Relaxed structures: MgHf3N4

Shear strain was applied to MgHf3N4 between [001] and [110]. The strain is the decrease of the right angle between them, in hundredths of a radian. Only the atoms relaxed in the strained cells.

MgHf3N4 (Pm-3m), relaxed in GAM (VASP):
{"group": "Pm-3m", "cell": {"a": 4.505}, "sites": [["Hf", "3c", 0, 0.5, 0.5], ["Mg", "1a", 0, 0, 0], ["N", "1b", 0.5, 0.5, 0.5], ["N", "3d", 0, 0, 0.5]]}

MgHf3N4 (Pm-3m), relaxed in LAK (VASP):
{"group": "Pm-3m", "cell": {"a": 4.501}, "sites": [["Hf", "3c", 0, 0.5, 0.5], ["Mg", "1a", 0, 0, 0], ["N", "1b", 0.5, 0.5, 0.5], ["N", "3d", 0, 0, 0.5]]}

MgHf3N4 (Pm-3m), +1.2% shear strain between [001] and [110], relaxed in r2SCAN (our DFT code):
{"group": "C2/m", "cell": {"a": 6.343, "b": 6.343, "c": 4.485, "beta": 90.69}, "sites": [["Hf", "2b", 0, 0.5, 0], ["Hf", "4f", 0.25, 0.25, 0.5], ["Mg", "2a", 0, 0, 0], ["N", "2c", 0, 0, 0.5], ["N", "2d", 0, 0.5, 0.5], ["N", "4e", 0.25, 0.25, 0]]}

MgHf3N4 (Pm-3m), +1.2% shear strain between [001] and [110], relaxed in PBEsol (our DFT code):
{"group": "C2/m", "cell": {"a": 6.317, "b": 6.317, "c": 4.467, "beta": 90.69}, "sites": [["Hf", "2b", 0, 0.5, 0], ["Hf", "4f", 0.25, 0.25, 0.5], ["Mg", "2a", 0, 0, 0], ["N", "2c", 0, 0, 0.5], ["N", "2d", 0, 0.5, 0.5], ["N", "4e", 0.25, 0.25, 0]]}

MgHf3N4 (Pm-3m), +1.2% shear strain between [001] and [110], relaxed in LDA (VASP):
{"group": "C2/m", "cell": {"a": 6.262, "b": 6.262, "c": 4.428, "beta": 90.69}, "sites": [["Hf", "2b", 0, 0.5, 0], ["Hf", "4f", 0.25, 0.25, 0.5], ["Mg", "2a", 0, 0, 0], ["N", "2c", 0, 0, 0.5], ["N", "2d", 0, 0.5, 0.5], ["N", "4e", 0.25, 0.25, 0]]}

MgHf3N4 (Pm-3m), +1.2% shear strain between [001] and [110], relaxed in LAK (VASP):
{"group": "C2/m", "cell": {"a": 6.366, "b": 6.366, "c": 4.501, "beta": 90.69}, "sites": [["Hf", "2b", 0, 0.5, 0], ["Hf", "4f", 0.25, 0.25, 0.5], ["Mg", "2a", 0, 0, 0], ["N", "2c", 0, 0, 0.5], ["N", "2d", 0, 0.5, 0.5], ["N", "4e", 0.25, 0.25, 0]]}

MgHf3N4 (Pm-3m), +1.2% shear strain between [001] and [110], relaxed in HSE06 (our DFT code):
{"group": "C2/m", "cell": {"a": 6.34, "b": 6.34, "c": 4.483, "beta": 90.69}, "sites": [["Hf", "2b", 0, 0.5, 0], ["Hf", "4f", 0.25, 0.25, 0.5], ["Mg", "2a", 0, 0, 0], ["N", "2c", 0, 0, 0.5], ["N", "2d", 0, 0.5, 0.5], ["N", "4e", 0.25, 0.25, 0]]}

MgHf3N4 (Pm-3m), +2.4% shear strain between [001] and [110], relaxed in r2SCAN (our DFT code):
{"group": "C2/m", "cell": {"a": 6.344, "b": 6.343, "c": 4.486, "beta": 91.38}, "sites": [["Hf", "2b", 0, 0.5, 0], ["Hf", "4f", 0.25, 0.25, 0.5], ["Mg", "2a", 0, 0, 0], ["N", "2c", 0, 0, 0.5], ["N", "2d", 0, 0.5, 0.5], ["N", "4e", 0.25, 0.25, 0]]}

MgHf3N4 (Pm-3m), +2.4% shear strain between [001] and [110], relaxed in PBEsol (our DFT code):
{"group": "C2/m", "cell": {"a": 6.317, "b": 6.317, "c": 4.467, "beta": 91.38}, "sites": [["Hf", "2b", 0, 0.5, 0], ["Hf", "4f", 0.25, 0.25, 0.5], ["Mg", "2a", 0, 0, 0], ["N", "2c", 0, 0, 0.5], ["N", "2d", 0, 0.5, 0.5], ["N", "4e", 0.25, 0.25, 0]]}

MgHf3N4 (Pm-3m), +2.4% shear strain between [001] and [110], relaxed in LDA (VASP):
{"group": "C2/m", "cell": {"a": 6.263, "b": 6.262, "c": 4.428, "beta": 91.38}, "sites": [["Hf", "2b", 0, 0.5, 0], ["Hf", "4f", 0.25, 0.25, 0.5], ["Mg", "2a", 0, 0, 0], ["N", "2c", 0, 0, 0.5], ["N", "2d", 0, 0.5, 0.5], ["N", "4e", 0.25, 0.25, 0]]}

MgHf3N4 (Pm-3m), +2.4% shear strain between [001] and [110], relaxed in LAK (VASP):
{"group": "C2/m", "cell": {"a": 6.366, "b": 6.366, "c": 4.501, "beta": 91.38}, "sites": [["Hf", "2b", 0, 0.5, 0], ["Hf", "4f", 0.25, 0.25, 0.5], ["Mg", "2a", 0, 0, 0], ["N", "2c", 0, 0, 0.5], ["N", "2d", 0, 0.5, 0.5], ["N", "4e", 0.25, 0.25, 0]]}

MgHf3N4 (Pm-3m), +2.4% shear strain between [001] and [110], relaxed in HSE06 (our DFT code):
{"group": "C2/m", "cell": {"a": 6.34, "b": 6.34, "c": 4.483, "beta": 91.38}, "sites": [["Hf", "2b", 0, 0.5, 0], ["Hf", "4f", 0.25, 0.25, 0.5], ["Mg", "2a", 0, 0, 0], ["N", "2c", 0, 0, 0.5], ["N", "2d", 0, 0.5, 0.5], ["N", "4e", 0.25, 0.25, 0]]}

MgHf3N4 (Pm-3m), +3.6% shear strain between [001] and [110], relaxed in r2SCAN (our DFT code):
{"group": "C2/m", "cell": {"a": 6.344, "b": 6.343, "c": 4.486, "beta": 92.06}, "sites": [["Hf", "2b", 0, 0.5, 0], ["Hf", "4f", 0.25, 0.25, 0.5], ["Mg", "2a", 0, 0, 0], ["N", "2c", 0, 0, 0.5], ["N", "2d", 0, 0.5, 0.5], ["N", "4e", 0.25, 0.25, 0]]}

MgHf3N4 (Pm-3m), +3.6% shear strain between [001] and [110], relaxed in PBEsol (our DFT code):
{"group": "C2/m", "cell": {"a": 6.318, "b": 6.317, "c": 4.467, "beta": 92.06}, "sites": [["Hf", "2b", 0, 0.5, 0], ["Hf", "4f", 0.25, 0.25, 0.5], ["Mg", "2a", 0, 0, 0], ["N", "2c", 0, 0, 0.5], ["N", "2d", 0, 0.5, 0.5], ["N", "4e", 0.25, 0.25, 0]]}

MgHf3N4 (Pm-3m), +3.6% shear strain between [001] and [110], relaxed in LDA (VASP):
{"group": "C2/m", "cell": {"a": 6.263, "b": 6.262, "c": 4.429, "beta": 92.06}, "sites": [["Hf", "2b", 0, 0.5, 0], ["Hf", "4f", 0.25, 0.25, 0.5], ["Mg", "2a", 0, 0, 0], ["N", "2c", 0, 0, 0.5], ["N", "2d", 0, 0.5, 0.5], ["N", "4e", 0.25, 0.25, 0]]}

MgHf3N4 (Pm-3m), +3.6% shear strain between [001] and [110], relaxed in GAM (VASP):
{"group": "C2/m", "cell": {"a": 6.372, "b": 6.371, "c": 4.506, "beta": 92.06}, "sites": [["Hf", "2b", 0, 0.5, 0], ["Hf", "4f", 0.25, 0.25, 0.5], ["Mg", "2a", 0, 0, 0], ["N", "2c", 0, 0, 0.5], ["N", "2d", 0, 0.5, 0.5], ["N", "4e", 0.25, 0.25, 0]]}

MgHf3N4 (Pm-3m), +3.6% shear strain between [001] and [110], relaxed in LAK (VASP):
{"group": "C2/m", "cell": {"a": 6.367, "b": 6.366, "c": 4.502, "beta": 92.06}, "sites": [["Hf", "2b", 0, 0.5, 0], ["Hf", "4f", 0.25, 0.25, 0.5], ["Mg", "2a", 0, 0, 0], ["N", "2c", 0, 0, 0.5], ["N", "2d", 0, 0.5, 0.5], ["N", "4e", 0.25, 0.25, 0]]}

MgHf3N4 (Pm-3m), +3.6% shear strain between [001] and [110], relaxed in HSE06 (our DFT code):
{"group": "C2/m", "cell": {"a": 6.341, "b": 6.34, "c": 4.484, "beta": 92.06}, "sites": [["Hf", "2b", 0, 0.5, 0], ["Hf", "4f", 0.25, 0.25, 0.5], ["Mg", "2a", 0, 0, 0], ["N", "2c", 0, 0, 0.5], ["N", "2d", 0, 0.5, 0.5], ["N", "4e", 0.25, 0.25, 0]]}
